Relaxed structures: In2Se

In In2Se, a fraction x of the Se atoms was replaced by S. Every composition used one cell of 12 atoms with 4 of these sites, and the atoms and the lattice relaxed.

In2Se (P21/m), relaxed in PBEsol:
{"group": "P2_1/m", "cell": {"a": 4.065, "b": 6.008, "c": 6.679, "beta": 107.71}, "sites": [["In", "2e", 0.0171, 0.25, 0.0339], ["In", "2e", 0.3342, 0.25, 0.6688], ["Se", "2e", 0.3241, 0.75, 0.6474]]}

In2Se (P21/m), relaxed in r2SCAN:
{"group": "P2_1/m", "cell": {"a": 4.114, "b": 6.104, "c": 6.729, "beta": 107.74}, "sites": [["In", "2e", 0.0157, 0.25, 0.0308], ["In", "2e", 0.3319, 0.25, 0.6643], ["Se", "2e", 0.3238, 0.75, 0.6472]]}

In2Se (P21/m), relaxed in HSE06:
{"group": "P2_1/m", "cell": {"a": 4.12, "b": 6.118, "c": 6.76, "beta": 107.66}, "sites": [["In", "2e", 0.0193, 0.25, 0.0372], ["In", "2e", 0.3326, 0.25, 0.6652], ["Se", "2e", 0.3244, 0.75, 0.6488]]}

In2Se (P21/m), relaxed in HSEsol:
{"group": "P2_1/m", "cell": {"a": 4.056, "b": 6.005, "c": 6.655, "beta": 107.68}, "sites": [["In", "2e", 0.0177, 0.25, 0.0339], ["In", "2e", 0.3337, 0.25, 0.6673], ["Se", "2e", 0.3229, 0.75, 0.6455]]}

In8Se3S (Cm), relaxed in r2SCAN:
{"group": "Cm", "cell": {"a": 8.154, "b": 12.138, "c": 6.699, "beta": 107.77}, "sites": [["In", "2a", 0.1284, 0, 0.0355], ["In", "2a", 0.1393, 0.5, 0.0349], ["In", "2a", 0.2845, 0, 0.662], ["In", "2a", 0.2951, 0.5, 0.6562], ["In", "4b", 0.1179, 0.2508, 0.9707], ["In", "4b", 0.4587, 0.2547, 0.335], ["S", "2a", 0.4628, 0.5, 0.3536], ["Se", "2a", 0.4635, 0, 0.3537], ["Se", "4b", 0.2866, 0.2503, 0.6464]]}

In8Se3S (Cm), relaxed in HSE06:
{"group": "Cm", "cell": {"a": 8.164, "b": 12.166, "c": 6.733, "beta": 107.72}, "sites": [["In", "2a", 0.1283, 0, 0.0422], ["In", "2a", 0.1426, 0.5, 0.0424], ["In", "2a", 0.2851, 0, 0.6636], ["In", "2a", 0.2952, 0.5, 0.6565], ["In", "4b", 0.1165, 0.251, 0.9645], ["In", "4b", 0.4586, 0.2539, 0.3344], ["S", "2a", 0.4611, 0.5, 0.3496], ["Se", "2a", 0.4633, 0, 0.3521], ["Se", "4b", 0.2871, 0.2505, 0.6479]]}

In8Se3S (Cm), relaxed in HSEsol:
{"group": "Cm", "cell": {"a": 8.039, "b": 11.94, "c": 6.626, "beta": 107.71}, "sites": [["In", "2a", 0.1283, 0, 0.0385], ["In", "2a", 0.1405, 0.5, 0.0382], ["In", "2a", 0.2853, 0, 0.6655], ["In", "2a", 0.2959, 0.5, 0.6589], ["In", "4b", 0.1172, 0.251, 0.9676], ["In", "4b", 0.4581, 0.2545, 0.3321], ["S", "2a", 0.4631, 0.5, 0.3546], ["Se", "2a", 0.464, 0, 0.3554], ["Se", "4b", 0.2862, 0.2503, 0.6447]]}

In4SeS (Pm), relaxed in PBEsol:
{"group": "Pm", "cell": {"a": 3.976, "b": 5.94, "c": 6.636, "beta": 107.42}, "sites": [["In", "1a", 0.6709, 0, 0.3424], ["In", "1a", 0.9777, 0, 0.9563], ["In", "1b", 0.0158, 0.5, 0.0312], ["In", "1b", 0.3351, 0.5, 0.6696], ["S", "1a", 0.3228, 0, 0.6466], ["Se", "1b", 0.6776, 0.5, 0.3539]]}

In4SeS (Pm), relaxed in r2SCAN:
{"group": "Pm", "cell": {"a": 4.034, "b": 6.041, "c": 6.667, "beta": 107.56}, "sites": [["In", "1a", 0.014, 0, 0.0275], ["In", "1a", 0.3324, 0, 0.6651], ["In", "1b", 0.6728, 0.5, 0.3465], ["In", "1b", 0.9804, 0.5, 0.9606], ["S", "1b", 0.3233, 0.5, 0.6459], ["Se", "1a", 0.6771, 0, 0.3544]]}

In4SeS (Pm), relaxed in HSE06:
{"group": "Pm", "cell": {"a": 4.037, "b": 6.053, "c": 6.702, "beta": 107.45}, "sites": [["In", "1a", 0.0173, 0, 0.0332], ["In", "1a", 0.3328, 0, 0.6657], ["In", "1b", 0.6728, 0.5, 0.3454], ["In", "1b", 0.976, 0.5, 0.9533], ["S", "1b", 0.3246, 0.5, 0.6494], ["Se", "1a", 0.6766, 0, 0.353]]}

In4SeS (Pm), relaxed in HSEsol:
{"group": "Pm", "cell": {"a": 3.975, "b": 5.937, "c": 6.599, "beta": 107.48}, "sites": [["In", "1a", 0.0157, 0, 0.0306], ["In", "1a", 0.3338, 0, 0.6678], ["In", "1b", 0.6727, 0.5, 0.3434], ["In", "1b", 0.978, 0.5, 0.9579], ["S", "1b", 0.322, 0.5, 0.6444], ["Se", "1a", 0.6779, 0, 0.356]]}

In8SeS3 (Cm), relaxed in r2SCAN:
{"group": "Cm", "cell": {"a": 7.996, "b": 11.994, "c": 6.631, "beta": 107.6}, "sites": [["In", "2a", 0.2048, 0, 0.3425], ["In", "2a", 0.2148, 0.5, 0.3367], ["In", "2a", 0.362, 0, 0.9694], ["In", "2a", 0.3724, 0.5, 0.9671], ["In", "4b", 0.0388, 0.2461, 0.6549], ["In", "4b", 0.3842, 0.2494, 0.0375], ["S", "2a", 0.036, 0, 0.6433], ["S", "4b", 0.2138, 0.2496, 0.3557], ["Se", "2a", 0.0366, 0.5, 0.6451]]}

In8SeS3 (Cm), relaxed in HSE06:
{"group": "Cm", "cell": {"a": 7.999, "b": 12.021, "c": 6.664, "beta": 107.53}, "sites": [["In", "2a", 0.2046, 0, 0.3424], ["In", "2a", 0.2146, 0.5, 0.3355], ["In", "2a", 0.359, 0, 0.9626], ["In", "2a", 0.3723, 0.5, 0.9615], ["In", "4b", 0.0389, 0.2465, 0.6558], ["In", "4b", 0.3858, 0.2493, 0.0445], ["S", "2a", 0.0374, 0, 0.6463], ["S", "4b", 0.213, 0.2494, 0.3527], ["Se", "2a", 0.0365, 0.5, 0.6459]]}

In8SeS3 (Cm), relaxed in HSEsol:
{"group": "Cm", "cell": {"a": 7.879, "b": 11.793, "c": 6.566, "beta": 107.5}, "sites": [["In", "2a", 0.204, 0, 0.3402], ["In", "2a", 0.2142, 0.5, 0.3336], ["In", "2a", 0.3605, 0, 0.9661], ["In", "2a", 0.3722, 0.5, 0.9642], ["In", "4b", 0.0393, 0.2461, 0.6574], ["In", "4b", 0.385, 0.2493, 0.0405], ["S", "2a", 0.0359, 0, 0.6426], ["S", "4b", 0.2144, 0.2495, 0.3571], ["Se", "2a", 0.0358, 0.5, 0.6431]]}

In2S (P21/m), relaxed in PBEsol:
{"group": "P2_1/m", "cell": {"a": 3.898, "b": 5.861, "c": 6.567, "beta": 107.25}, "sites": [["In", "2e", 0.0213, 0.75, 0.0416], ["In", "2e", 0.3308, 0.75, 0.6607], ["S", "2e", 0.3212, 0.25, 0.6437]]}

In2S (P21/m), relaxed in r2SCAN:
{"group": "P2_1/m", "cell": {"a": 3.958, "b": 5.96, "c": 6.591, "beta": 107.42}, "sites": [["In", "2e", 0.0177, 0.25, 0.0357], ["In", "2e", 0.3277, 0.25, 0.6556], ["S", "2e", 0.3215, 0.75, 0.643]]}

In2S (P21/m), relaxed in HSE06:
{"group": "P2_1/m", "cell": {"a": 3.958, "b": 5.973, "c": 6.624, "beta": 107.29}, "sites": [["In", "2e", 0.0217, 0.25, 0.0417], ["In", "2e", 0.3277, 0.25, 0.6561], ["S", "2e", 0.3226, 0.75, 0.6454]]}

In2S (P21/m), relaxed in HSEsol:
{"group": "P2_1/m", "cell": {"a": 3.896, "b": 5.858, "c": 6.533, "beta": 107.31}, "sites": [["In", "2e", 0.0194, 0.25, 0.0386], ["In", "2e", 0.329, 0.25, 0.6582], ["S", "2e", 0.3208, 0.75, 0.6415]]}
